Relaxed structures: HgZn3S4

In HgZn3S4, every S atom was replaced by Se or Te. Each began in the structure of HgZn3S4, and the atoms and the lattice relaxed within its symmetry.

HgZn3S4 (R3m), relaxed in r2SCAN (our DFT code):
{"group": "R3m", "cell": {"a": 3.884, "c": 38.633}, "sites": [["Hg", "3a", 0, 0, 0.0026], ["S", "3a", 0, 0, 0.0677], ["S", "3a", 0, 0, 0.306], ["S", "3a", 0, 0, 0.5602], ["S", "3a", 0, 0, 0.8138], ["Zn", "3a", 0, 0, 0.2461], ["Zn", "3a", 0, 0, 0.5], ["Zn", "3a", 0, 0, 0.7535]]}

HgZn3S4 (R3m), relaxed in r2SCAN+rVV10 (our DFT code):
{"group": "R3m", "cell": {"a": 3.865, "c": 38.508}, "sites": [["Hg", "3a", 0, 0, 0.0027], ["S", "3a", 0, 0, 0.0677], ["S", "3a", 0, 0, 0.306], ["S", "3a", 0, 0, 0.5602], ["S", "3a", 0, 0, 0.8138], ["Zn", "3a", 0, 0, 0.2461], ["Zn", "3a", 0, 0, 0.5], ["Zn", "3a", 0, 0, 0.7535]]}

HgZn3S4 (R3m), relaxed in LDA (CP2K):
{"group": "R3m", "cell": {"a": 3.825, "c": 38.024}, "sites": [["Hg", "3a", 0, 0, 0.9974], ["S", "3a", 0, 0, 0.1861], ["S", "3a", 0, 0, 0.4397], ["S", "3a", 0, 0, 0.6939], ["S", "3a", 0, 0, 0.9323], ["Zn", "3a", 0, 0, 0.2465], ["Zn", "3a", 0, 0, 0.5001], ["Zn", "3a", 0, 0, 0.7539]]}

HgZn3Se4 (R3m), relaxed in r2SCAN (our DFT code):
{"group": "R3m", "cell": {"a": 4.081, "c": 40.428}, "sites": [["Hg", "3a", 0, 0, 0.9978], ["Se", "3a", 0, 0, 0.1862], ["Se", "3a", 0, 0, 0.4395], ["Se", "3a", 0, 0, 0.6933], ["Se", "3a", 0, 0, 0.9327], ["Zn", "3a", 0, 0, 0.2469], ["Zn", "3a", 0, 0, 0.5001], ["Zn", "3a", 0, 0, 0.7536]]}

HgZn3Se4 (R3m), relaxed in LDA (CP2K):
{"group": "R3m", "cell": {"a": 4.026, "c": 39.825}, "sites": [["Hg", "3a", 0, 0, 0.0021], ["Se", "3a", 0, 0, 0.0673], ["Se", "3a", 0, 0, 0.3069], ["Se", "3a", 0, 0, 0.5606], ["Se", "3a", 0, 0, 0.8138], ["Zn", "3a", 0, 0, 0.2464], ["Zn", "3a", 0, 0, 0.4999], ["Zn", "3a", 0, 0, 0.753]]}

HgZn3Te4 (R3m), relaxed in r2SCAN (our DFT code):
{"group": "R3m", "cell": {"a": 4.397, "c": 43.297}, "sites": [["Hg", "3a", 0, 0, 0.0015], ["Te", "3a", 0, 0, 0.0663], ["Te", "3a", 0, 0, 0.3081], ["Te", "3a", 0, 0, 0.5611], ["Te", "3a", 0, 0, 0.8136], ["Zn", "3a", 0, 0, 0.2472], ["Zn", "3a", 0, 0, 0.4999], ["Zn", "3a", 0, 0, 0.7524]]}

HgZn3Te4 (R3m), relaxed in r2SCAN+rVV10 (our DFT code):
{"group": "R3m", "cell": {"a": 4.371, "c": 43.068}, "sites": [["Hg", "3a", 0, 0, 0.9984], ["Te", "3a", 0, 0, 0.1864], ["Te", "3a", 0, 0, 0.439], ["Te", "3a", 0, 0, 0.692], ["Te", "3a", 0, 0, 0.9337], ["Zn", "3a", 0, 0, 0.2477], ["Zn", "3a", 0, 0, 0.5001], ["Zn", "3a", 0, 0, 0.7529]]}

HgZn3Te4 (R3m), relaxed in LDA (CP2K):
{"group": "R3m", "cell": {"a": 4.335, "c": 42.652}, "sites": [["Hg", "3a", 0, 0, 0.0016], ["Te", "3a", 0, 0, 0.0665], ["Te", "3a", 0, 0, 0.308], ["Te", "3a", 0, 0, 0.5611], ["Te", "3a", 0, 0, 0.8137], ["Zn", "3a", 0, 0, 0.247], ["Zn", "3a", 0, 0, 0.4998], ["Zn", "3a", 0, 0, 0.7523]]}

HgZn3Se4 (R3m), held on the lattice of HgZn3S4, relaxed in r2SCAN (our DFT code):
{"group": "R3m", "cell": {"a": 3.884, "c": 38.634}, "sites": [["Hg", "3a", 0, 0, 0.9967], ["Se", "3a", 0, 0, 0.186], ["Se", "3a", 0, 0, 0.4397], ["Se", "3a", 0, 0, 0.6941], ["Se", "3a", 0, 0, 0.932], ["Zn", "3a", 0, 0, 0.2467], ["Zn", "3a", 0, 0, 0.5003], ["Zn", "3a", 0, 0, 0.7543]]}

HgZn3Se4 (R3m), held on the lattice of HgZn3S4, relaxed in PBEsol (our DFT code):
{"group": "R3m", "cell": {"a": 3.861, "c": 38.321}, "sites": [["Hg", "3a", 0, 0, 0.0033], ["Se", "3a", 0, 0, 0.068], ["Se", "3a", 0, 0, 0.306], ["Se", "3a", 0, 0, 0.5604], ["Se", "3a", 0, 0, 0.814], ["Zn", "3a", 0, 0, 0.2456], ["Zn", "3a", 0, 0, 0.4996], ["Zn", "3a", 0, 0, 0.7532]]}

HgZn3Se4 (R3m), held on the lattice of HgZn3S4, relaxed in LDA (CP2K):
{"group": "R3m", "cell": {"a": 3.825, "c": 38.024}, "sites": [["Hg", "3a", 0, 0, 0.9967], ["Se", "3a", 0, 0, 0.186], ["Se", "3a", 0, 0, 0.4397], ["Se", "3a", 0, 0, 0.6941], ["Se", "3a", 0, 0, 0.9319], ["Zn", "3a", 0, 0, 0.2468], ["Zn", "3a", 0, 0, 0.5004], ["Zn", "3a", 0, 0, 0.7544]]}
